Relaxed structures: PdCoO2

In PdCoO2, one Co atom in 7 was replaced by Mo or Ru. All runs used one cell of 28 atoms, in which the atoms and the lattice relaxed.

Mo substituting for Co in PdCoO2 (R-3m), 1 in 7, spin-polarized, relaxed in r2SCAN (VASP):
{"group": "R-3", "cell": {"a": 7.583, "c": 17.944}, "sites": [["Co", "18f", 0.044, 0.233, 0.6665], ["Mo", "3a", 0, 0, 0], ["O", "6c", 0, 0, 0.3877], ["O", "18f", 0.0472, 0.2371, 0.2799], ["O", "18f", 0.0499, 0.2518, 0.0563], ["Pd", "3b", 0, 0, 0.5], ["Pd", "18f", 0.0478, 0.2427, 0.1682]]}

Mo substituting for Co in PdCoO2 (R-3m), 1 in 7, spin-polarized, relaxed in PBEsol (VASP) (doubtful):
{"group": "R-3", "cell": {"a": 7.489, "c": 17.954}, "sites": [["Co", "18f", 0.046, 0.2356, 0.6663], ["Mo", "3a", 0, 0, 0], ["O", "6c", 0, 0, 0.3878], ["O", "18f", 0.0477, 0.2372, 0.2802], ["O", "18f", 0.0488, 0.2479, 0.0581], ["Pd", "3b", 0, 0, 0.5], ["Pd", "18f", 0.0478, 0.2418, 0.1693]]}

Ru substituting for Co in PdCoO2 (R-3m), 1 in 7, spin-polarized, relaxed in r2SCAN (VASP):
{"group": "R-3", "cell": {"a": 7.577, "c": 17.823}, "sites": [["Co", "18f", 0.0444, 0.2336, 0.6665], ["O", "6c", 0, 0, 0.3876], ["O", "18f", 0.0472, 0.2373, 0.2794], ["O", "18f", 0.05, 0.2513, 0.055], ["Pd", "3b", 0, 0, 0.5], ["Pd", "18f", 0.0477, 0.2415, 0.1671], ["Ru", "3a", 0, 0, 0]]}

Ru substituting for Co in PdCoO2 (R-3m), 1 in 7, spin-polarized, relaxed in PBEsol (VASP):
{"group": "R-3", "cell": {"a": 7.52, "c": 17.716}, "sites": [["Co", "18f", 0.0449, 0.8108, 0.6665], ["O", "6c", 0, 0, 0.3877], ["O", "18f", 0.0474, 0.81, 0.2795], ["O", "18f", 0.0495, 0.7993, 0.0555], ["Pd", "3b", 0, 0, 0.5], ["Pd", "18f", 0.0476, 0.8054, 0.1674], ["Ru", "3a", 0, 0, 0]]}
